Relaxed structures: SiO2

In SiO2, every Si atom was replaced by Ge or Sn. Each began in the structure of SiO2, and the atoms and the lattice relaxed within its symmetry.

SiO2 (R32), relaxed in PBE (VASP):
{"group": "R32", "cell": {"a": 8.045, "c": 7.901}, "sites": [["O", "9d", 0, 0.3343, 0], ["O", "9e", 0, 0.8095, 0.5], ["Si", "9e", 0, 0.2148, 0.5]]}

GeO2 (R32), unstable to distortion according to a learned potential, relaxed in PBE (VASP):
{"group": "R32", "cell": {"a": 8.499, "c": 8.38}, "sites": [["Ge", "9e", 0, 0.216, 0.5], ["O", "9d", 0, 0.3192, 0], ["O", "9e", 0, 0.8001, 0.5]]}

SnO2 (R32), relaxed in PBE (VASP):
{"group": "R32", "cell": {"a": 9.508, "c": 9.307}, "sites": [["O", "9d", 0, 0.3187, 0], ["O", "9e", 0, 0.8021, 0.5], ["Sn", "9e", 0, 0.216, 0.5]]}
